Relaxed structures: Sr5MgO6

Biaxial strain was applied to Sr5MgO6 in the (100) plane. Positive strain is tensile. Indices refer to the conventional cell of the ordered crystal (C2/m). On the cubic axes of the simpler crystal in which Mg and Sr aren't told apart, (100) is of the type {111}. The atoms and the rest of the lattice relaxed, so that the only stress is the imposed one.

Sr5MgO6 (C2/m), relaxed in LDA (SIESTA):
{"group": "C2/m", "cell": {"a": 6.081, "b": 10.536, "c": 6.058, "beta": 109.51}, "sites": [["Mg", "2d", 0, 0.5, 0.5], ["O", "4i", 0.2329, 0.5, 0.263], ["O", "8j", 0.2368, 0.3434, 0.7398], ["Sr", "2a", 0, 0, 0], ["Sr", "4g", 0, 0.3356, 0], ["Sr", "4h", 0, 0.1671, 0.5]]}

Sr5MgO6 (C2/m), +1% biaxial strain in the (100) plane, relaxed in r2SCAN (our DFT code):
{"group": "C2/m", "cell": {"a": 6.134, "b": 10.802, "c": 6.2, "beta": 109.72}, "sites": [["Mg", "2d", 0, 0.5, 0.5], ["O", "4i", 0.23, 0.5, 0.2665], ["O", "8j", 0.2373, 0.3438, 0.7405], ["Sr", "2a", 0, 0, 0], ["Sr", "4g", 0, 0.3367, 0], ["Sr", "4h", 0, 0.167, 0.5]]}

Sr5MgO6 (C2/m), +1% biaxial strain in the (100) plane, relaxed in PBEsol (our DFT code):
{"group": "C2/m", "cell": {"a": 6.098, "b": 10.733, "c": 6.166, "beta": 109.75}, "sites": [["Mg", "2d", 0, 0.5, 0.5], ["O", "4i", 0.2319, 0.5, 0.2644], ["O", "8j", 0.2377, 0.3433, 0.7407], ["Sr", "2a", 0, 0, 0], ["Sr", "4g", 0, 0.3366, 0], ["Sr", "4h", 0, 0.167, 0.5]]}

Sr5MgO6 (C2/m), +1% biaxial strain in the (100) plane, relaxed in r2SCAN+D3(BJ)-ATM (our DFT code):
{"group": "C2/m", "cell": {"a": 6.115, "b": 10.767, "c": 6.181, "beta": 109.74}, "sites": [["Mg", "2d", 0, 0.5, 0.5], ["O", "4i", 0.23, 0.5, 0.2665], ["O", "8j", 0.237, 0.3439, 0.7402], ["Sr", "2a", 0, 0, 0], ["Sr", "4g", 0, 0.3365, 0], ["Sr", "4h", 0, 0.167, 0.5]]}

Sr5MgO6 (C2/m), +1% biaxial strain in the (100) plane, relaxed in LDA (SIESTA):
{"group": "C2/m", "cell": {"a": 6.048, "b": 10.641, "c": 6.119, "beta": 109.78}, "sites": [["Mg", "2d", 0, 0.5, 0.5], ["O", "4i", 0.2328, 0.5, 0.2632], ["O", "8j", 0.2376, 0.3431, 0.7404], ["Sr", "2a", 0, 0, 0], ["Sr", "4g", 0, 0.3357, 0], ["Sr", "4h", 0, 0.1669, 0.5]]}

Sr5MgO6 (C2/m), +2% biaxial strain in the (100) plane, relaxed in r2SCAN (our DFT code):
{"group": "C2/m", "cell": {"a": 6.102, "b": 10.909, "c": 6.261, "beta": 109.97}, "sites": [["Mg", "2d", 0, 0.5, 0.5], ["O", "4i", 0.2295, 0.5, 0.267], ["O", "8j", 0.2384, 0.3435, 0.7412], ["Sr", "2a", 0, 0, 0], ["Sr", "4g", 0, 0.3369, 0], ["Sr", "4h", 0, 0.1668, 0.5]]}

Sr5MgO6 (C2/m), +2% biaxial strain in the (100) plane, relaxed in PBEsol (our DFT code):
{"group": "C2/m", "cell": {"a": 6.067, "b": 10.84, "c": 6.227, "beta": 110.01}, "sites": [["Mg", "2d", 0, 0.5, 0.5], ["O", "4i", 0.2315, 0.5, 0.2647], ["O", "8j", 0.2387, 0.343, 0.7414], ["Sr", "2a", 0, 0, 0], ["Sr", "4g", 0, 0.3367, 0], ["Sr", "4h", 0, 0.1667, 0.5]]}

Sr5MgO6 (C2/m), +2% biaxial strain in the (100) plane, relaxed in r2SCAN+D3(BJ)-ATM (our DFT code):
{"group": "C2/m", "cell": {"a": 6.083, "b": 10.874, "c": 6.242, "beta": 110.0}, "sites": [["Mg", "2d", 0, 0.5, 0.5], ["O", "4i", 0.2294, 0.5, 0.2669], ["O", "8j", 0.2381, 0.3436, 0.7409], ["Sr", "2a", 0, 0, 0], ["Sr", "4g", 0, 0.3367, 0], ["Sr", "4h", 0, 0.1667, 0.5]]}

Sr5MgO6 (C2/m), +2% biaxial strain in the (100) plane, relaxed in LDA (SIESTA):
{"group": "C2/m", "cell": {"a": 6.015, "b": 10.746, "c": 6.18, "beta": 110.07}, "sites": [["Mg", "2d", 0, 0.5, 0.5], ["O", "4i", 0.2325, 0.5, 0.2633], ["O", "8j", 0.2385, 0.3428, 0.741], ["Sr", "2a", 0, 0, 0], ["Sr", "4g", 0, 0.3359, 0], ["Sr", "4h", 0, 0.1666, 0.5]]}

Sr5MgO6 (C2/m), +3% biaxial strain in the (100) plane, relaxed in r2SCAN (our DFT code):
{"group": "C2/m", "cell": {"a": 6.07, "b": 11.016, "c": 6.323, "beta": 110.23}, "sites": [["Mg", "2d", 0, 0.5, 0.5], ["O", "4i", 0.2287, 0.5, 0.2676], ["O", "8j", 0.2397, 0.3431, 0.7421], ["Sr", "2a", 0, 0, 0], ["Sr", "4g", 0, 0.337, 0], ["Sr", "4h", 0, 0.1665, 0.5]]}

Sr5MgO6 (C2/m), +3% biaxial strain in the (100) plane, relaxed in PBEsol (our DFT code):
{"group": "C2/m", "cell": {"a": 6.034, "b": 10.946, "c": 6.288, "beta": 110.28}, "sites": [["Mg", "2d", 0, 0.5, 0.5], ["O", "4i", 0.2309, 0.5, 0.2652], ["O", "8j", 0.2398, 0.3427, 0.7421], ["Sr", "2a", 0, 0, 0], ["Sr", "4g", 0, 0.3368, 0], ["Sr", "4h", 0, 0.1664, 0.5]]}

Sr5MgO6 (C2/m), +3% biaxial strain in the (100) plane, relaxed in r2SCAN+D3(BJ)-ATM (our DFT code):
{"group": "C2/m", "cell": {"a": 6.05, "b": 10.98, "c": 6.303, "beta": 110.27}, "sites": [["Mg", "2d", 0, 0.5, 0.5], ["O", "4i", 0.2287, 0.5, 0.2675], ["O", "8j", 0.2393, 0.3433, 0.7417], ["Sr", "2a", 0, 0, 0], ["Sr", "4g", 0, 0.3368, 0], ["Sr", "4h", 0, 0.1664, 0.5]]}

Sr5MgO6 (C2/m), +3% biaxial strain in the (100) plane, relaxed in LDA (SIESTA):
{"group": "C2/m", "cell": {"a": 5.982, "b": 10.852, "c": 6.24, "beta": 110.36}, "sites": [["Mg", "2d", 0, 0.5, 0.5], ["O", "4i", 0.2323, 0.5, 0.2635], ["O", "8j", 0.2393, 0.3425, 0.7415], ["Sr", "2a", 0, 0, 0], ["Sr", "4g", 0, 0.336, 0], ["Sr", "4h", 0, 0.1663, 0.5]]}

Sr5MgO6 (C2/m), +3% biaxial strain in the (100) plane, other dimensions held, relaxed in r2SCAN (our DFT code):
{"group": "C2/m", "cell": {"a": 6.186, "b": 11.016, "c": 6.323, "beta": 110.01}, "sites": [["Mg", "2d", 0, 0.5, 0.5], ["O", "4i", 0.2302, 0.5, 0.2664], ["O", "8j", 0.2388, 0.3432, 0.7418], ["Sr", "2a", 0, 0, 0], ["Sr", "4g", 0, 0.3375, 0], ["Sr", "4h", 0, 0.1669, 0.5]]}

Sr5MgO6 (C2/m), +3% biaxial strain in the (100) plane, other dimensions held, relaxed in PBEsol (our DFT code):
{"group": "C2/m", "cell": {"a": 6.15, "b": 10.946, "c": 6.288, "beta": 110.02}, "sites": [["Mg", "2d", 0, 0.5, 0.5], ["O", "4i", 0.2324, 0.5, 0.2639], ["O", "8j", 0.239, 0.3427, 0.7419], ["Sr", "2a", 0, 0, 0], ["Sr", "4g", 0, 0.3374, 0], ["Sr", "4h", 0, 0.1668, 0.5]]}

Sr5MgO6 (C2/m), +3% biaxial strain in the (100) plane, other dimensions held, relaxed in r2SCAN+D3(BJ)-ATM (our DFT code):
{"group": "C2/m", "cell": {"a": 6.167, "b": 10.98, "c": 6.303, "beta": 110.02}, "sites": [["Mg", "2d", 0, 0.5, 0.5], ["O", "4i", 0.2301, 0.5, 0.2664], ["O", "8j", 0.2386, 0.3433, 0.7416], ["Sr", "2a", 0, 0, 0], ["Sr", "4g", 0, 0.3373, 0], ["Sr", "4h", 0, 0.1668, 0.5]]}

Sr5MgO6 (C2/m), +3% biaxial strain in the (100) plane, other dimensions held, relaxed in LDA (SIESTA):
{"group": "C2/m", "cell": {"a": 6.101, "b": 10.852, "c": 6.24, "beta": 110.05}, "sites": [["Mg", "2d", 0, 0.5, 0.5], ["O", "4i", 0.2336, 0.5, 0.2625], ["O", "8j", 0.239, 0.3424, 0.7416], ["Sr", "2a", 0, 0, 0], ["Sr", "4g", 0, 0.3365, 0], ["Sr", "4h", 0, 0.1667, 0.5]]}
